Relaxed structures: Sc3AsSeS

Biaxial strain was applied to Sc3AsSeS in the (001) plane. Positive strain is tensile. Indices refer to the conventional cell of the ordered crystal (Imm2). The atoms and the rest of the lattice relaxed, so that the only stress is the imposed one.

Sc3AsSeS (Imm2), relaxed in MS-B86bl (VASP):
{"group": "Imm2", "cell": {"a": 3.83, "b": 5.409, "c": 11.51}, "sites": [["As", "2b", 0, 0.5, 0.9968], ["S", "2b", 0, 0.5, 0.6687], ["Sc", "2a", 0, 0, 0.0122], ["Sc", "2a", 0, 0, 0.3304], ["Sc", "2a", 0, 0, 0.6581], ["Se", "2b", 0, 0.5, 0.3338]]}

Sc3AsSeS (Imm2), -0.5% biaxial strain in the (001) plane, relaxed in r2SCAN (our DFT code):
{"group": "Imm2", "cell": {"a": 3.787, "b": 5.354, "c": 11.487}, "sites": [["As", "2b", 0, 0.5, 0.997], ["S", "2b", 0, 0.5, 0.6686], ["Sc", "2a", 0, 0, 0.0123], ["Sc", "2a", 0, 0, 0.3303], ["Sc", "2a", 0, 0, 0.6581], ["Se", "2b", 0, 0.5, 0.3337]]}

Sc3AsSeS (Imm2), -0.5% biaxial strain in the (001) plane, relaxed in PBEsol (our DFT code):
{"group": "Imm2", "cell": {"a": 3.74, "b": 5.29, "c": 11.352}, "sites": [["As", "2b", 0, 0.5, 0.9965], ["S", "2b", 0, 0.5, 0.6683], ["Sc", "2a", 0, 0, 0.0128], ["Sc", "2a", 0, 0, 0.328], ["Sc", "2a", 0, 0, 0.6597], ["Se", "2b", 0, 0.5, 0.3347]]}

Sc3AsSeS (Imm2), -0.5% biaxial strain in the (001) plane, relaxed in MS-B86bl (VASP):
{"group": "Imm2", "cell": {"a": 3.811, "b": 5.382, "c": 11.549}, "sites": [["As", "2b", 0, 0.5, 0.9967], ["S", "2b", 0, 0.5, 0.6688], ["Sc", "2a", 0, 0, 0.0123], ["Sc", "2a", 0, 0, 0.3304], ["Sc", "2a", 0, 0, 0.6581], ["Se", "2b", 0, 0.5, 0.3337]]}

Sc3AsSeS (Imm2), -1% biaxial strain in the (001) plane, relaxed in r2SCAN (our DFT code):
{"group": "Imm2", "cell": {"a": 3.767, "b": 5.327, "c": 11.527}, "sites": [["As", "2b", 0, 0.5, 0.9969], ["S", "2b", 0, 0.5, 0.6686], ["Sc", "2a", 0, 0, 0.0124], ["Sc", "2a", 0, 0, 0.3303], ["Sc", "2a", 0, 0, 0.6582], ["Se", "2b", 0, 0.5, 0.3337]]}

Sc3AsSeS (Imm2), -1% biaxial strain in the (001) plane, relaxed in PBEsol (our DFT code):
{"group": "Imm2", "cell": {"a": 3.722, "b": 5.263, "c": 11.393}, "sites": [["As", "2b", 0, 0.5, 0.9964], ["S", "2b", 0, 0.5, 0.6684], ["Sc", "2a", 0, 0, 0.0129], ["Sc", "2a", 0, 0, 0.3279], ["Sc", "2a", 0, 0, 0.6597], ["Se", "2b", 0, 0.5, 0.3347]]}

Sc3AsSeS (Imm2), -1% biaxial strain in the (001) plane, relaxed in MS-B86bl (VASP):
{"group": "Imm2", "cell": {"a": 3.792, "b": 5.355, "c": 11.589}, "sites": [["As", "2b", 0, 0.5, 0.9966], ["S", "2b", 0, 0.5, 0.6689], ["Sc", "2a", 0, 0, 0.0124], ["Sc", "2a", 0, 0, 0.3303], ["Sc", "2a", 0, 0, 0.658], ["Se", "2b", 0, 0.5, 0.3337]]}

Sc3AsSeS (Imm2), -1.5% biaxial strain in the (001) plane, relaxed in r2SCAN (our DFT code):
{"group": "Imm2", "cell": {"a": 3.748, "b": 5.3, "c": 11.568}, "sites": [["As", "2b", 0, 0.5, 0.9969], ["S", "2b", 0, 0.5, 0.6687], ["Sc", "2a", 0, 0, 0.0124], ["Sc", "2a", 0, 0, 0.3302], ["Sc", "2a", 0, 0, 0.6582], ["Se", "2b", 0, 0.5, 0.3336]]}

Sc3AsSeS (Imm2), -1.5% biaxial strain in the (001) plane, relaxed in PBEsol (our DFT code):
{"group": "Imm2", "cell": {"a": 3.703, "b": 5.237, "c": 11.434}, "sites": [["As", "2b", 0, 0.5, 0.9963], ["S", "2b", 0, 0.5, 0.6685], ["Sc", "2a", 0, 0, 0.0129], ["Sc", "2a", 0, 0, 0.3278], ["Sc", "2a", 0, 0, 0.6598], ["Se", "2b", 0, 0.5, 0.3347]]}

Sc3AsSeS (Imm2), -1.5% biaxial strain in the (001) plane, relaxed in MS-B86bl (VASP):
{"group": "Imm2", "cell": {"a": 3.773, "b": 5.328, "c": 11.63}, "sites": [["As", "2b", 0, 0.5, 0.9965], ["S", "2b", 0, 0.5, 0.669], ["Sc", "2a", 0, 0, 0.0125], ["Sc", "2a", 0, 0, 0.3303], ["Sc", "2a", 0, 0, 0.658], ["Se", "2b", 0, 0.5, 0.3337]]}

Sc3AsSeS (Imm2), -1.5% biaxial strain in the (001) plane, other dimensions held, relaxed in r2SCAN (our DFT code):
{"group": "Imm2", "cell": {"a": 3.748, "b": 5.3, "c": 11.445}, "sites": [["As", "2b", 0, 0.5, 0.9969], ["S", "2b", 0, 0.5, 0.6686], ["Sc", "2a", 0, 0, 0.0122], ["Sc", "2a", 0, 0, 0.3298], ["Sc", "2a", 0, 0, 0.6587], ["Se", "2b", 0, 0.5, 0.3339]]}

Sc3AsSeS (Imm2), -1.5% biaxial strain in the (001) plane, other dimensions held, relaxed in PBEsol (our DFT code):
{"group": "Imm2", "cell": {"a": 3.703, "b": 5.237, "c": 11.312}, "sites": [["As", "2b", 0, 0.5, 0.9964], ["S", "2b", 0, 0.5, 0.6683], ["Sc", "2a", 0, 0, 0.0126], ["Sc", "2a", 0, 0, 0.3276], ["Sc", "2a", 0, 0, 0.6602], ["Se", "2b", 0, 0.5, 0.3349]]}

Sc3AsSeS (Imm2), -1.5% biaxial strain in the (001) plane, other dimensions held, relaxed in MS-B86bl (VASP):
{"group": "Imm2", "cell": {"a": 3.773, "b": 5.328, "c": 11.509}, "sites": [["As", "2b", 0, 0.5, 0.9967], ["S", "2b", 0, 0.5, 0.6689], ["Sc", "2a", 0, 0, 0.0119], ["Sc", "2a", 0, 0, 0.3302], ["Sc", "2a", 0, 0, 0.6585], ["Se", "2b", 0, 0.5, 0.3339]]}
